Crystal record: HfZrW2Nb2 (Imm2)

HfZrW2Nb2 was built from HfZrW2Mo2 (Imm2; itself made from ZrMo2 by substitution) by replacing Mo by Nb.

How was it computed?
The geometry is from PBEsol (VASP, 500 eV cutoff) under symmetry constraints. Values from the machine-learned potential SevenNet-0 follow a separate relaxation.

Computing times, on virtual CPUs of a shared server
Method | k-points | One run
PBEsol (VASP) | 9×9×9 | 3.6 min on 2 CPUs
revTPSS (VASP) | 9×9×9 | 5.9 min on 4 CPUs
SevenNet-0 | n/a | under 1 s on 1 CPU
One run is the wall time to compute the 6-atom cell from scratch, at fixed geometry with those k-points, plus any analysis of its bands, orbitals and charges, which differs between methods.

The density of states is a broadened average over interpolated bands, and can be 20% or more from the value at the Fermi level itself.

Where are the atoms?
The crystal is orthorhombic (Imm2). Its primitive cell in extended XYZ format, in Å:
6
Lattice="-2.6859 -2.7228 3.8256 2.6859 2.7228 3.8256 -2.6859 2.7228 -3.8256" pbc="T T T"
Zr 0 0 3.834
Nb 0 1.361 0.956
Nb 0 4.084 0.956
Hf -2.686 0 1.903
W 1.344 2.723 2.87
W -1.344 2.723 2.87

What does the calculation predict?
Property | Method and value
Formation energy (eV/atom) | PBEsol gives −0.047, SevenNet-0 gives −0.067
Volume per atom (Å³) | PBEsol gives 18.65, SevenNet-0 gives 19.53
Bulk modulus (GPa) | SevenNet-0 gives 173
Density of states at E_F (states/eV per atom) | PBEsol gives 0.90

It has no band gap in PBEsol.

What is known of its stability?
At 0 K, SevenNet-0 finds no imaginary vibration in a supercell of 48 atoms.